Relaxed structures: LaH3O3

Films of LaH3O3 with (0001) faces were cut to different thicknesses. Each has the bulk's composition, and bare surfaces. The in-plane lattice was held at the bulk's, and all atoms relaxed.

LaH3O3 (P63/m), relaxed in HSE06 (our DFT code):
{"group": "P6_3/m", "cell": {"a": 6.579, "c": 3.831}, "sites": [["H", "6h", 0.1312, 0.2788, 0.25], ["La", "2d", "1/3", "2/3", 0.75], ["O", "6h", 0.0824, 0.3939, 0.25]]}

LaH3O3 (P63/m), relaxed in r2SCAN+D3(BJ)+SOC (our DFT code):
{"group": "P6_3/m", "cell": {"a": 6.507, "c": 3.832}, "sites": [["H", "6h", 0.133, 0.2738, 0.25], ["La", "2d", "1/3", "2/3", 0.75], ["O", "6h", 0.0818, 0.3893, 0.25]]}

LaH3O3 (P63/m), relaxed in MS1 (VASP):
{"group": "P6_3/m", "cell": {"a": 6.572, "c": 3.848}, "sites": [["H", "6h", 0.1299, 0.2753, 0.25], ["La", "2d", "1/3", "2/3", 0.75], ["O", "6h", 0.0819, 0.3925, 0.25]]}

The (0001) surface of LaH3O3 (P63/m), 3.8 Å film, relaxed in HSE06 (our DFT code):
14
Lattice="6.5771 0 0 -3.2886 5.6959 0 0 0 14.895" pbc="T T F"
H -0.68 2.158 5.411
H 1.759 4.028 5.411
H -1.079 5.206 5.411
O -1.237 2.45 6.132
O 1.785 3.4 6.132
O -0.548 5.542 6.132
La 3.289 1.899 7.136
La 0 3.797 7.759
O 3.837 0.154 8.763
O 1.504 2.296 8.763
O 4.525 3.246 8.763
H 4.368 0.49 9.484
H 1.529 1.668 9.484
H 3.969 3.538 9.484

The (0001) surface of LaH3O3 (P63/m), 3.8 Å film, relaxed in PBEsol (our DFT code):
14
Lattice="6.4931 0 0 -3.2466 5.6232 0 0 0 14.895" pbc="T T F"
H -0.46 2.315 5.524
H 1.472 4.068 5.524
H -1.012 4.864 5.524
O -1.194 2.524 6.127
O 1.658 3.327 6.127
O -0.464 5.395 6.127
La 3.247 1.874 6.992
La 0 3.749 7.903
O 3.71 0.228 8.768
O 1.589 2.296 8.768
O 4.44 3.099 8.768
H 4.258 0.759 9.371
H 1.775 1.556 9.371
H 3.706 3.308 9.371

The (0001) surface of LaH3O3 (P63/m), 3.8 Å film, relaxed in r2SCAN (our DFT code):
14
Lattice="6.5509 0 0 -3.2755 5.6733 0 0 0 14.895" pbc="T T F"
H -0.553 2.194 5.461
H 1.652 4.097 5.461
H -1.098 5.055 5.461
O -1.188 2.442 6.136
O 1.754 3.424 6.136
O -0.567 5.481 6.136
La 3.275 1.891 7.065
La 0 3.782 7.83
O 3.842 0.192 8.759
O 1.521 2.25 8.759
O 4.463 3.231 8.759
H 4.374 0.618 9.434
H 1.624 1.576 9.434
H 3.829 3.479 9.434

The (0001) surface of LaH3O3 (P63/m), 3.8 Å film, relaxed in r2SCAN+D3(BJ)+SOC (our DFT code):
14
Lattice="6.5067 0 0 -3.2533 5.635 0 0 0 14.895" pbc="T T F"
H -0.495 2.176 5.484
H 1.617 4.119 5.484
H -1.122 4.976 5.484
O -1.156 2.408 6.139
O 1.746 3.43 6.139
O -0.59 5.432 6.139
La 3.253 1.878 7.04
La 0 3.757 7.855
O 3.844 0.203 8.755
O 1.507 2.205 8.755
O 4.409 3.227 8.755
H 4.375 0.659 9.411
H 1.637 1.516 9.411
H 3.748 3.459 9.411

The (0001) surface of LaH3O3 (P63/m), 3.8 Å film, relaxed in MS1 (VASP):
14
Lattice="6.5713 0 0 -3.2857 5.6909 0 0 0 14.895" pbc="T T F"
H -0.628 2.199 5.423
H 1.695 4.048 5.423
H -1.067 5.135 5.423
O -1.226 2.474 6.127
O 1.757 3.392 6.127
O -0.53 5.516 6.127
La 3.286 1.897 7.088
La 0 3.794 7.807
O 3.816 0.175 8.768
O 1.529 2.299 8.768
O 4.512 3.217 8.768
H 4.353 0.556 9.472
H 1.591 1.643 9.472
H 3.914 3.492 9.472

The (0001) surface of LaH3O3 (P63/m), 5.7 Å film, relaxed in HSE06 (our DFT code):
21
Lattice="6.5771 0 0 -3.2886 5.6959 0 0 0 16.7899" pbc="T T F"
H -0.202 2.385 5.882
H 1.324 4.328 5.882
H -1.122 4.679 5.882
O -1.039 2.464 6.345
O 1.674 3.564 6.345
O -0.635 5.363 6.345
La 3.289 1.899 6.589
O 4.285 0.501 8.395
H 5.232 0.645 8.395
H 1.232 0.842 8.395
O 1.58 1.735 8.395
O 4.001 3.46 8.395
La 0 3.797 8.395
H 3.402 4.208 8.395
La 3.289 1.899 10.201
O -1.039 2.464 10.445
O 1.674 3.564 10.445
O -0.635 5.363 10.445
H -0.202 2.385 10.908
H 1.324 4.328 10.908
H -1.122 4.679 10.908

The (0001) surface of LaH3O3 (P63/m), 5.7 Å film, relaxed in PBEsol (our DFT code):
21
Lattice="6.4931 0 0 -3.2466 5.6232 0 0 0 16.7899" pbc="T T F"
H -0.124 2.45 5.948
H 1.187 4.291 5.948
H -1.063 4.505 5.948
O -1.022 2.482 6.338
O 1.608 3.497 6.338
O -0.586 5.267 6.338
La 3.247 1.874 6.59
O 4.265 0.503 8.395
H 5.22 0.689 8.395
H 1.233 0.758 8.395
O 1.55 1.678 8.395
O 3.925 3.442 8.395
La 0 3.749 8.395
H 3.287 4.176 8.395
La 3.247 1.874 10.2
O -1.022 2.482 10.452
O 1.608 3.497 10.452
O -0.586 5.267 10.452
H -0.124 2.45 10.842
H 1.187 4.291 10.842
H -1.063 4.505 10.842

The (0001) surface of LaH3O3 (P63/m), 5.7 Å film, relaxed in r2SCAN (our DFT code):
21
Lattice="6.5509 0 0 -3.2755 5.6733 0 0 0 16.7899" pbc="T T F"
H -0.162 2.379 5.902
H 1.296 4.343 5.902
H -1.134 4.624 5.902
O -1.013 2.439 6.348
O 1.67 3.576 6.348
O -0.656 5.331 6.348
La 3.275 1.891 6.581
O 4.283 0.502 8.395
H 5.232 0.658 8.395
H 1.23 0.813 8.395
O 1.569 1.714 8.395
O 3.975 3.458 8.395
La 0 3.782 8.395
H 3.365 4.202 8.395
La 3.275 1.891 10.209
O -1.013 2.439 10.442
O 1.67 3.576 10.442
O -0.656 5.331 10.442
H -0.162 2.379 10.888
H 1.296 4.343 10.888
H -1.134 4.624 10.888

The (0001) surface of LaH3O3 (P63/m), 5.7 Å film, relaxed in r2SCAN+D3(BJ)+SOC (our DFT code):
21
Lattice="6.5067 0 0 -3.2533 5.635 0 0 0 16.7899" pbc="T T F"
H -0.138 2.365 5.905
H 1.274 4.333 5.905
H -1.136 4.572 5.905
O -0.996 2.412 6.341
O 1.662 3.567 6.341
O -0.667 5.291 6.341
La 3.253 1.878 6.578
O 4.264 0.493 8.395
H 5.213 0.648 8.395
H 1.208 0.796 8.395
O 1.549 1.696 8.395
O 3.948 3.446 8.395
La 0 3.757 8.395
H 3.339 4.191 8.395
La 3.253 1.878 10.212
O -0.996 2.412 10.449
O 1.662 3.567 10.449
O -0.667 5.291 10.449
H -0.138 2.365 10.885
H 1.274 4.333 10.885
H -1.136 4.572 10.885

The (0001) surface of LaH3O3 (P63/m), 5.7 Å film, relaxed in MS1 (VASP):
21
Lattice="6.5713 0 0 -3.2857 5.6909 0 0 0 16.7899" pbc="T T F"
H -0.193 2.376 5.869
H 1.325 4.336 5.869
H -1.132 4.671 5.869
O -1.039 2.462 6.33
O 1.673 3.561 6.33
O -0.634 5.36 6.33
La 3.286 1.897 6.576
O 4.287 0.496 8.395
H 5.243 0.64 8.395
H 1.219 0.831 8.395
O 1.572 1.731 8.395
O 3.999 3.464 8.395
La 0 3.794 8.395
H 3.396 4.22 8.395
La 3.286 1.897 10.214
O -1.039 2.462 10.46
O 1.673 3.561 10.46
O -0.634 5.36 10.46
H -0.193 2.376 10.921
H 1.325 4.336 10.921
H -1.132 4.671 10.921

The (0001) surface of LaH3O3 (P63/m), 7.6 Å film, relaxed in HSE06 (our DFT code):
28
Lattice="6.5771 0 0 -3.2886 5.6959 0 0 0 18.6849" pbc="T T F"
H -0.262 2.279 5.767
H 1.446 4.33 5.767
H -1.184 4.783 5.767
O -1.045 2.411 6.301
O 1.723 3.585 6.301
O -0.678 5.396 6.301
La 3.289 1.899 6.715
La 0 3.797 8.208
H 5.182 0.691 8.419
H 1.296 0.863 8.419
H 3.388 4.142 8.419
O 4.249 0.478 8.488
O 1.577 1.777 8.488
O 4.039 3.441 8.488
O -0.75 2.255 10.196
O 1.711 3.919 10.196
O -0.961 5.218 10.196
H -0.099 1.554 10.266
H 1.993 4.833 10.266
H -1.893 5.005 10.266
La 3.289 1.899 10.477
La 0 3.797 11.969
O 3.967 0.3 12.384
O 1.565 2.11 12.384
O 4.334 3.285 12.384
H 4.473 0.913 12.918
H 1.843 1.366 12.918
H 3.55 3.417 12.918

The (0001) surface of LaH3O3 (P63/m), 7.6 Å film, relaxed in PBEsol (our DFT code):
28
Lattice="6.4931 0 0 -3.2466 5.6232 0 0 0 18.6849" pbc="T T F"
H -0.181 2.382 5.837
H 1.274 4.275 5.837
H -1.093 4.589 5.837
O -1.045 2.457 6.286
O 1.641 3.49 6.286
O -0.596 5.3 6.286
La 3.247 1.874 6.706
La 0 3.749 8.239
O 4.224 0.477 8.501
H 1.326 0.778 8.474
H 5.156 0.76 8.474
O 1.548 1.727 8.501
O 3.968 3.419 8.501
H 3.257 4.086 8.474
H -0.01 1.537 10.211
O -0.722 2.204 10.184
O 1.699 3.896 10.184
H 1.92 4.846 10.211
H -1.91 4.863 10.211
O -0.977 5.146 10.184
La 3.247 1.874 10.446
La 0 3.749 11.978
O 3.843 0.324 12.399
O 1.605 2.133 12.399
O 4.291 3.166 12.399
H 4.34 1.035 12.848
H 1.973 1.348 12.848
H 3.427 3.241 12.848

The (0001) surface of LaH3O3 (P63/m), 7.6 Å film, relaxed in r2SCAN (our DFT code):
28
Lattice="6.5509 0 0 -3.2755 5.6733 0 0 0 18.6849" pbc="T T F"
H -0.215 2.271 5.782
H 1.416 4.352 5.782
H -1.201 4.724 5.782
O -1.017 2.383 6.3
O 1.72 3.601 6.3
O -0.704 5.362 6.3
La 3.275 1.891 6.695
La 0 3.782 8.217
H 5.182 0.689 8.401
H 1.281 0.842 8.401
H 3.364 4.143 8.401
O 4.246 0.477 8.478
O 1.566 1.758 8.478
O 4.015 3.438 8.478
O -0.74 2.235 10.206
O 1.71 3.915 10.206
O -0.97 5.197 10.206
H -0.088 1.53 10.284
H 1.994 4.832 10.284
H -1.906 4.985 10.284
La 3.275 1.891 10.467
La 0 3.782 11.99
O 3.979 0.311 12.385
O 1.555 2.072 12.385
O 4.292 3.29 12.385
H 4.477 0.949 12.903
H 1.859 1.322 12.903
H 3.491 3.402 12.903

The (0001) surface of LaH3O3 (P63/m), 7.6 Å film, relaxed in r2SCAN+D3(BJ)+SOC (our DFT code):
28
Lattice="6.5067 0 0 -3.2533 5.635 0 0 0 18.6849" pbc="T T F"
H -0.186 2.254 5.789
H 1.395 4.347 5.789
H -1.209 4.67 5.789
O -0.995 2.35 6.299
O 1.716 3.598 6.299
O -0.721 5.322 6.299
La 3.253 1.878 6.685
La 0 3.757 8.225
H 5.163 0.677 8.387
H 1.258 0.826 8.387
H 3.339 4.133 8.387
O 4.226 0.472 8.471
O 1.549 1.739 8.471
O 3.985 3.424 8.471
O -0.732 2.211 10.213
O 1.704 3.896 10.213
O -0.972 5.163 10.213
H -0.086 1.502 10.298
H 1.995 4.809 10.298
H -1.909 4.958 10.298
La 3.253 1.878 10.46
La 0 3.757 12
O 3.974 0.313 12.386
O 1.537 2.037 12.386
O 4.249 3.285 12.386
H 4.462 0.965 12.896
H 1.858 1.288 12.896
H 3.44 3.381 12.896

The (0001) surface of LaH3O3 (P63/m), 7.6 Å film, relaxed in MS1 (VASP):
28
Lattice="6.5713 0 0 -3.2857 5.6909 0 0 0 18.6849" pbc="T T F"
H -0.251 2.263 5.748
H 1.451 4.342 5.748
H -1.201 4.776 5.748
O -1.039 2.4 6.287
O 1.726 3.591 6.287
O -0.687 5.391 6.287
La 3.286 1.897 6.694
La 0 3.794 8.206
H 5.193 0.674 8.395
H 1.273 0.857 8.395
H 3.391 4.16 8.395
O 4.25 0.474 8.477
O 1.571 1.774 8.477
O 4.036 3.444 8.477
O -0.751 2.247 10.208
O 1.715 3.917 10.208
O -0.964 5.217 10.208
H -0.105 1.531 10.289
H 2.012 4.834 10.289
H -1.907 5.017 10.289
La 3.286 1.897 10.479
La 0 3.794 11.991
O 3.973 0.3 12.398
O 1.559 2.1 12.398
O 4.325 3.29 12.398
H 4.486 0.914 12.937
H 1.834 1.348 12.937
H 3.536 3.428 12.937

The (0001) surface of LaH3O3 (P63/m), 9.5 Å film, relaxed in HSE06 (our DFT code):
35
Lattice="6.5771 0 0 -3.2886 5.6959 0 0 0 20.5798" pbc="T T F"
H -0.228 2.326 5.802
H 1.388 4.336 5.802
H -1.16 4.731 5.802
O -1.04 2.416 6.303
O 1.717 3.587 6.303
O -0.676 5.389 6.303
La 3.289 1.899 6.627
H 5.218 0.663 8.286
H 1.254 0.845 8.286
La 0 3.797 8.305
H 3.394 4.188 8.286
O 4.287 0.475 8.416
O 1.557 1.746 8.416
O 4.022 3.475 8.416
H -0.085 1.629 10.29
La 3.289 1.899 10.29
O -0.764 2.306 10.29
O 1.673 3.882 10.29
H 1.921 4.808 10.29
H -1.836 4.955 10.29
O -0.91 5.204 10.29
O 4.287 0.475 12.164
O 1.557 1.746 12.164
O 4.022 3.475 12.164
H 5.218 0.663 12.293
H 1.254 0.845 12.293
La 0 3.797 12.275
H 3.394 4.188 12.293
La 3.289 1.899 13.952
O -1.04 2.416 14.277
O 1.717 3.587 14.277
O -0.676 5.389 14.277
H -0.228 2.326 14.778
H 1.388 4.336 14.778
H -1.16 4.731 14.778

The (0001) surface of LaH3O3 (P63/m), 9.5 Å film, relaxed in PBEsol (our DFT code):
35
Lattice="6.4931 0 0 -3.2466 5.6232 0 0 0 20.5798" pbc="T T F"
H -0.149 2.414 5.893
H 1.23 4.287 5.893
H -1.081 4.545 5.893
O -1.035 2.459 6.304
O 1.635 3.498 6.304
O -0.6 5.29 6.304
La 3.247 1.874 6.639
La 0 3.749 8.331
O 4.258 0.468 8.44
H 5.197 0.714 8.371
H 1.266 0.765 8.371
O 1.523 1.702 8.44
O 3.959 3.453 8.44
H 3.276 4.144 8.371
H 0.006 1.618 10.29
La 3.247 1.874 10.29
O -0.738 2.249 10.29
O 1.668 3.86 10.29
H -1.848 4.809 10.29
H 1.842 4.819 10.29
O -0.93 5.138 10.29
O 4.258 0.468 12.14
O 1.523 1.702 12.14
O 3.959 3.453 12.14
H 5.197 0.714 12.209
H 1.266 0.765 12.209
La 0 3.749 12.249
H 3.276 4.144 12.209
La 3.247 1.874 13.941
O -1.035 2.459 14.275
O 1.635 3.498 14.275
O -0.6 5.29 14.275
H -0.149 2.414 14.687
H 1.23 4.287 14.687
H -1.081 4.545 14.687

The (0001) surface of LaH3O3 (P63/m), 9.5 Å film, relaxed in r2SCAN (our DFT code):
35
Lattice="6.5509 0 0 -3.2755 5.6733 0 0 0 20.5798" pbc="T T F"
H -0.183 2.319 5.823
H 1.358 4.356 5.823
H -1.176 4.672 5.823
O -1.013 2.391 6.302
O 1.711 3.6 6.302
O -0.698 5.355 6.302
La 3.275 1.891 6.612
H 5.219 0.668 8.273
H 1.244 0.82 8.273
La 0 3.782 8.305
H 3.363 4.186 8.273
O 4.286 0.473 8.407
O 1.543 1.725 8.407
O 3.998 3.475 8.407
H -0.074 1.605 10.29
La 3.275 1.891 10.29
O -0.756 2.284 10.29
O 1.676 3.876 10.29
H 1.922 4.807 10.29
H -1.849 4.935 10.29
O -0.919 5.186 10.29
O 4.286 0.473 12.173
O 1.543 1.725 12.173
O 3.998 3.475 12.173
H 5.219 0.668 12.306
H 1.244 0.82 12.306
La 0 3.782 12.275
H 3.363 4.186 12.306
La 3.275 1.891 13.968
O -1.013 2.391 14.278
O 1.711 3.6 14.278
O -0.698 5.355 14.278
H -0.183 2.319 14.757
H 1.358 4.356 14.757
H -1.176 4.672 14.757

The (0001) surface of LaH3O3 (P63/m), 9.5 Å film, relaxed in r2SCAN+D3(BJ)+SOC (our DFT code):
35
Lattice="6.5067 0 0 -3.2533 5.635 0 0 0 20.5798" pbc="T T F"
H -0.156 2.298 5.831
H 1.341 4.351 5.831
H -1.185 4.621 5.831
O -0.992 2.359 6.302
O 1.707 3.596 6.302
O -0.715 5.315 6.302
La 3.253 1.878 6.609
H 5.201 0.661 8.263
H 1.226 0.801 8.263
La 0 3.757 8.309
H 3.334 4.173 8.263
O 4.268 0.468 8.404
O 1.525 1.705 8.404
O 3.967 3.462 8.404
H -0.069 1.579 10.29
La 3.253 1.878 10.29
O -0.748 2.26 10.29
O 1.67 3.857 10.29
H 1.921 4.786 10.29
H -1.852 4.905 10.29
O -0.922 5.153 10.29
O 4.268 0.468 12.175
O 1.525 1.705 12.175
O 3.967 3.462 12.175
H 5.201 0.661 12.317
H 1.226 0.801 12.317
La 0 3.757 12.271
H 3.334 4.173 12.317
La 3.253 1.878 13.971
O -0.992 2.359 14.278
O 1.707 3.596 14.278
O -0.715 5.315 14.278
H -0.156 2.298 14.748
H 1.341 4.351 14.748
H -1.185 4.621 14.748

The (0001) surface of LaH3O3 (P63/m), 9.5 Å film, relaxed in MS1 (VASP):
35
Lattice="6.5713 0 0 -3.2857 5.6909 0 0 0 20.5798" pbc="T T F"
H -0.216 2.306 5.78
H 1.396 4.351 5.78
H -1.181 4.725 5.78
O -1.037 2.406 6.278
O 1.72 3.59 6.278
O -0.683 5.386 6.278
La 3.286 1.897 6.6
H 5.227 0.65 8.262
H 1.235 0.839 8.262
La 0 3.794 8.295
H 3.395 4.201 8.262
O 4.287 0.47 8.401
O 1.549 1.744 8.401
O 4.021 3.477 8.401
H -0.085 1.607 10.29
La 3.286 1.897 10.29
O -0.763 2.297 10.29
O 1.678 3.881 10.29
H 1.936 4.813 10.29
H -1.851 4.961 10.29
O -0.915 5.203 10.29
O 4.287 0.47 12.178
O 1.549 1.744 12.178
O 4.021 3.477 12.178
H 5.227 0.65 12.318
H 1.235 0.839 12.318
La 0 3.794 12.285
H 3.395 4.201 12.318
La 3.286 1.897 13.98
O -1.037 2.406 14.301
O 1.72 3.59 14.301
O -0.683 5.386 14.301
H -0.216 2.306 14.799
H 1.396 4.351 14.799
H -1.181 4.725 14.799
